Relaxed structures: CuSc2O

Biaxial strain was applied to CuSc2O in the (0001) plane. Positive strain is tensile. Indices refer to the conventional cell of the ordered crystal (R3m). The atoms and the rest of the lattice relaxed, so that the only stress is the imposed one.

CuSc2O (R3m), relaxed in LDA+U (VASP):
{"group": "R3m", "cell": {"a": 3.131, "c": 19.457}, "sites": [["Cu", "3a", 0, 0, 0.4469], ["O", "3a", 0, 0, 0.6164], ["Sc", "3a", 0, 0, 0.0118], ["Sc", "3a", 0, 0, 0.2161]]}

CuSc2O (R3m), relaxed in r2SCAN-L (VASP):
{"group": "R3m", "cell": {"a": 3.171, "c": 20.161}, "sites": [["Cu", "3a", 0, 0, 0.4462], ["O", "3a", 0, 0, 0.6173], ["Sc", "3a", 0, 0, 0.0132], ["Sc", "3a", 0, 0, 0.2144]]}

CuSc2O (R3m), relaxed in LDA (SIESTA):
{"group": "R3m", "cell": {"a": 3.1, "c": 19.663}, "sites": [["Cu", "3a", 0, 0, 0.5531], ["O", "3a", 0, 0, 0.3834], ["Sc", "3a", 0, 0, 0.7847], ["Sc", "3a", 0, 0, 0.9876]]}

CuSc2O (R3m), -3% biaxial strain in the (0001) plane, relaxed in r2SCAN (our DFT code):
{"group": "R3m", "cell": {"a": 3.072, "c": 20.558}, "sites": [["Cu", "3a", 0, 0, 0.4466], ["O", "3a", 0, 0, 0.6166], ["Sc", "3a", 0, 0, 0.0135], ["Sc", "3a", 0, 0, 0.2145]]}

CuSc2O (R3m), -3% biaxial strain in the (0001) plane, relaxed in PBEsol (our DFT code):
{"group": "R3m", "cell": {"a": 3.051, "c": 20.384}, "sites": [["Cu", "3a", 0, 0, 0.5531], ["O", "3a", 0, 0, 0.3837], ["Sc", "3a", 0, 0, 0.784], ["Sc", "3a", 0, 0, 0.9879]]}

CuSc2O (R3m), -3% biaxial strain in the (0001) plane, relaxed in r2SCAN+rVV10 (our DFT code):
{"group": "R3m", "cell": {"a": 3.062, "c": 20.501}, "sites": [["Cu", "3a", 0, 0, 0.5534], ["O", "3a", 0, 0, 0.3834], ["Sc", "3a", 0, 0, 0.7855], ["Sc", "3a", 0, 0, 0.9865]]}

CuSc2O (R3m), -3% biaxial strain in the (0001) plane, relaxed in HSE06 (our DFT code):
{"group": "R3m", "cell": {"a": 3.073, "c": 20.758}, "sites": [["Cu", "3a", 0, 0, 0.5534], ["O", "3a", 0, 0, 0.3832], ["Sc", "3a", 0, 0, 0.7849], ["Sc", "3a", 0, 0, 0.9873]]}

CuSc2O (R3m), -3% biaxial strain in the (0001) plane, relaxed in LDA (SIESTA):
{"group": "R3m", "cell": {"a": 3.007, "c": 20.186}, "sites": [["Cu", "3a", 0, 0, 0.5529], ["O", "3a", 0, 0, 0.384], ["Sc", "3a", 0, 0, 0.7841], ["Sc", "3a", 0, 0, 0.9878]]}

CuSc2O (R3m), -1.5% biaxial strain in the (0001) plane, relaxed in r2SCAN (our DFT code):
{"group": "R3m", "cell": {"a": 3.12, "c": 20.335}, "sites": [["Cu", "3a", 0, 0, 0.4464], ["O", "3a", 0, 0, 0.6169], ["Sc", "3a", 0, 0, 0.0136], ["Sc", "3a", 0, 0, 0.2142]]}

CuSc2O (R3m), -1.5% biaxial strain in the (0001) plane, relaxed in PBEsol (our DFT code):
{"group": "R3m", "cell": {"a": 3.098, "c": 20.129}, "sites": [["Cu", "3a", 0, 0, 0.4468], ["O", "3a", 0, 0, 0.6166], ["Sc", "3a", 0, 0, 0.0122], ["Sc", "3a", 0, 0, 0.2157]]}

CuSc2O (R3m), -1.5% biaxial strain in the (0001) plane, relaxed in r2SCAN+rVV10 (our DFT code):
{"group": "R3m", "cell": {"a": 3.109, "c": 20.275}, "sites": [["Cu", "3a", 0, 0, 0.4465], ["O", "3a", 0, 0, 0.6169], ["Sc", "3a", 0, 0, 0.0136], ["Sc", "3a", 0, 0, 0.2142]]}

CuSc2O (R3m), -1.5% biaxial strain in the (0001) plane, relaxed in HSE06 (our DFT code):
{"group": "R3m", "cell": {"a": 3.121, "c": 20.563}, "sites": [["Cu", "3a", 0, 0, 0.4465], ["O", "3a", 0, 0, 0.6171], ["Sc", "3a", 0, 0, 0.0127], ["Sc", "3a", 0, 0, 0.2149]]}

CuSc2O (R3m), -1.5% biaxial strain in the (0001) plane, relaxed in LDA (SIESTA):
{"group": "R3m", "cell": {"a": 3.053, "c": 19.921}, "sites": [["Cu", "3a", 0, 0, 0.553], ["O", "3a", 0, 0, 0.3837], ["Sc", "3a", 0, 0, 0.7844], ["Sc", "3a", 0, 0, 0.9877]]}

CuSc2O (R3m), +1.5% biaxial strain in the (0001) plane, relaxed in r2SCAN (our DFT code):
{"group": "R3m", "cell": {"a": 3.215, "c": 19.879}, "sites": [["Cu", "3a", 0, 0, 0.5538], ["O", "3a", 0, 0, 0.3825], ["Sc", "3a", 0, 0, 0.7861], ["Sc", "3a", 0, 0, 0.9864]]}

CuSc2O (R3m), +1.5% biaxial strain in the (0001) plane, relaxed in PBEsol (our DFT code):
{"group": "R3m", "cell": {"a": 3.193, "c": 19.615}, "sites": [["Cu", "3a", 0, 0, 0.5534], ["O", "3a", 0, 0, 0.3829], ["Sc", "3a", 0, 0, 0.7848], ["Sc", "3a", 0, 0, 0.9876]]}

CuSc2O (R3m), +1.5% biaxial strain in the (0001) plane, relaxed in r2SCAN+rVV10 (our DFT code):
{"group": "R3m", "cell": {"a": 3.204, "c": 19.812}, "sites": [["Cu", "3a", 0, 0, 0.4463], ["O", "3a", 0, 0, 0.6174], ["Sc", "3a", 0, 0, 0.0136], ["Sc", "3a", 0, 0, 0.2139]]}

CuSc2O (R3m), +1.5% biaxial strain in the (0001) plane, relaxed in HSE06 (our DFT code):
{"group": "R3m", "cell": {"a": 3.216, "c": 20.151}, "sites": [["Cu", "3a", 0, 0, 0.5538], ["O", "3a", 0, 0, 0.3824], ["Sc", "3a", 0, 0, 0.7853], ["Sc", "3a", 0, 0, 0.9873]]}

CuSc2O (R3m), +1.5% biaxial strain in the (0001) plane, relaxed in LDA (SIESTA):
{"group": "R3m", "cell": {"a": 3.146, "c": 19.394}, "sites": [["Cu", "3a", 0, 0, 0.4468], ["O", "3a", 0, 0, 0.6168], ["Sc", "3a", 0, 0, 0.0125], ["Sc", "3a", 0, 0, 0.2151]]}

CuSc2O (R3m), +3% biaxial strain in the (0001) plane, relaxed in r2SCAN (our DFT code):
{"group": "R3m", "cell": {"a": 3.262, "c": 19.626}, "sites": [["Cu", "3a", 0, 0, 0.5539], ["O", "3a", 0, 0, 0.3824], ["Sc", "3a", 0, 0, 0.7862], ["Sc", "3a", 0, 0, 0.9864]]}

CuSc2O (R3m), +3% biaxial strain in the (0001) plane, relaxed in PBEsol (our DFT code):
{"group": "R3m", "cell": {"a": 3.24, "c": 19.339}, "sites": [["Cu", "3a", 0, 0, 0.5535], ["O", "3a", 0, 0, 0.3828], ["Sc", "3a", 0, 0, 0.785], ["Sc", "3a", 0, 0, 0.9875]]}

CuSc2O (R3m), +3% biaxial strain in the (0001) plane, relaxed in LDA+U (VASP):
{"group": "R3m", "cell": {"a": 3.224, "c": 18.796}, "sites": [["Cu", "3a", 0, 0, 0.4467], ["O", "3a", 0, 0, 0.6166], ["Sc", "3a", 0, 0, 0.0119], ["Sc", "3a", 0, 0, 0.2161]]}

CuSc2O (R3m), +3% biaxial strain in the (0001) plane, relaxed in r2SCAN+rVV10 (our DFT code):
{"group": "R3m", "cell": {"a": 3.251, "c": 19.557}, "sites": [["Cu", "3a", 0, 0, 0.5539], ["O", "3a", 0, 0, 0.3825], ["Sc", "3a", 0, 0, 0.7862], ["Sc", "3a", 0, 0, 0.9863]]}

CuSc2O (R3m), +3% biaxial strain in the (0001) plane, relaxed in r2SCAN-L (VASP):
{"group": "R3m", "cell": {"a": 3.266, "c": 19.682}, "sites": [["Cu", "3a", 0, 0, 0.446], ["O", "3a", 0, 0, 0.6178], ["Sc", "3a", 0, 0, 0.0132], ["Sc", "3a", 0, 0, 0.2142]]}

CuSc2O (R3m), +3% biaxial strain in the (0001) plane, relaxed in HSE06 (our DFT code):
{"group": "R3m", "cell": {"a": 3.264, "c": 19.922}, "sites": [["Cu", "3a", 0, 0, 0.4461], ["O", "3a", 0, 0, 0.6178], ["Sc", "3a", 0, 0, 0.0126], ["Sc", "3a", 0, 0, 0.2148]]}

CuSc2O (R3m), +3% biaxial strain in the (0001) plane, relaxed in LDA (SIESTA):
{"group": "R3m", "cell": {"a": 3.193, "c": 19.118}, "sites": [["Cu", "3a", 0, 0, 0.4467], ["O", "3a", 0, 0, 0.617], ["Sc", "3a", 0, 0, 0.0126], ["Sc", "3a", 0, 0, 0.2149]]}

CuSc2O (R3m), +3% biaxial strain in the (0001) plane, other dimensions held, relaxed in r2SCAN (our DFT code):
{"group": "R3m", "cell": {"a": 3.262, "c": 20.113}, "sites": [["Cu", "3a", 0, 0, 0.554], ["O", "3a", 0, 0, 0.3822], ["Sc", "3a", 0, 0, 0.7858], ["Sc", "3a", 0, 0, 0.9868]]}

CuSc2O (R3m), +3% biaxial strain in the (0001) plane, other dimensions held, relaxed in PBEsol (our DFT code):
{"group": "R3m", "cell": {"a": 3.24, "c": 19.876}, "sites": [["Cu", "3a", 0, 0, 0.5537], ["O", "3a", 0, 0, 0.3827], ["Sc", "3a", 0, 0, 0.7843], ["Sc", "3a", 0, 0, 0.9881]]}

CuSc2O (R3m), +3% biaxial strain in the (0001) plane, other dimensions held, relaxed in r2SCAN+rVV10 (our DFT code):
{"group": "R3m", "cell": {"a": 3.251, "c": 20.05}, "sites": [["Cu", "3a", 0, 0, 0.554], ["O", "3a", 0, 0, 0.3823], ["Sc", "3a", 0, 0, 0.7858], ["Sc", "3a", 0, 0, 0.9867]]}

CuSc2O (R3m), +3% biaxial strain in the (0001) plane, other dimensions held, relaxed in HSE06 (our DFT code):
{"group": "R3m", "cell": {"a": 3.264, "c": 20.361}, "sites": [["Cu", "3a", 0, 0, 0.446], ["O", "3a", 0, 0, 0.618], ["Sc", "3a", 0, 0, 0.0122], ["Sc", "3a", 0, 0, 0.215]]}

CuSc2O (R3m), +3% biaxial strain in the (0001) plane, other dimensions held, relaxed in LDA (SIESTA):
{"group": "R3m", "cell": {"a": 3.193, "c": 19.662}, "sites": [["Cu", "3a", 0, 0, 0.4466], ["O", "3a", 0, 0, 0.617], ["Sc", "3a", 0, 0, 0.012], ["Sc", "3a", 0, 0, 0.2156]]}
